Sr5Te3SSe (Cm)

This crystal was built from Sr5S4Se (C2/m) by replacing 75% of the S by Te in an ordered pattern.

How was it computed?
PBEsol: plane-wave DFT, gave the structure
HSE06: hybrid DFT, at the PBEsol geometry
SevenNet-0: machine-learned potential, relaxed for itself

Computing times, on virtual CPUs of a shared AMD EPYC server
Method | k-points | One run
PBEsol | 6×6×6 | 2.5 min on 1 CPU
r2SCAN | 6×6×6 | 98 s on 2 CPUs
HSE06 | 4×4×4 | 57 s on 4 CPUs
SevenNet-0 | n/a | under 1 s on 1 CPU
One run is the wall time to compute the 10-atom cell from scratch, at fixed geometry with those k-points, plus any analysis of its bands, orbitals and charges, which differs between methods.

Spin-orbit coupling is left out of the properties listed below, though the crystal holds Te. The formation energy's elemental references include the S8 molecule.

What does the calculation predict?
Property | Method and value
Band gap (eV) | PBEsol gives 1.54, HSE06 gives 2.38
Formation energy (eV/atom) | PBEsol gives −1.874, SevenNet-0 gives −1.875
Volume per atom (Å³) | PBEsol gives 32.76, SevenNet-0 gives 34.68
Mean static permittivity | PBEsol gives 12.3
Bulk modulus (GPa) | PBEsol gives 40, SevenNet-0 gives 35
Harmonic-mean hole mass (m_e) | PBEsol gives 0.38

In PBEsol the gap is indirect; the valence edge is mainly Te p; the conduction edge is mainly Sr d.

What is known of its stability?
At 0 K, PBEsol finds no imaginary vibration at the zone centre. Its PBEsol energy of mixing from Sr5S4Se and Sr5Te4Se in the C2/m structure is +21 meV/atom.

Where are the atoms?
The crystal is monoclinic (Cm). Its primitive cell in extended XYZ format, in Å:
10
Lattice="0 -4.5041 0 -7.5342 2.252 -0.0086 -2.0617 2.252 -9.6574" pbc="T T T"
Te -8.235 0 -6.722
Te -1.398 0 -2.878
Te -4.062 0 -8.756
S -5.455 0 -0.993
Se -4.84 2.252 -4.815
Sr -7.329 -2.252 -0.091
Sr -3.612 -2.252 -1.933
Sr -6.174 2.252 -7.784
Sr -6.729 0 -3.794
Sr -2.883 0 -5.74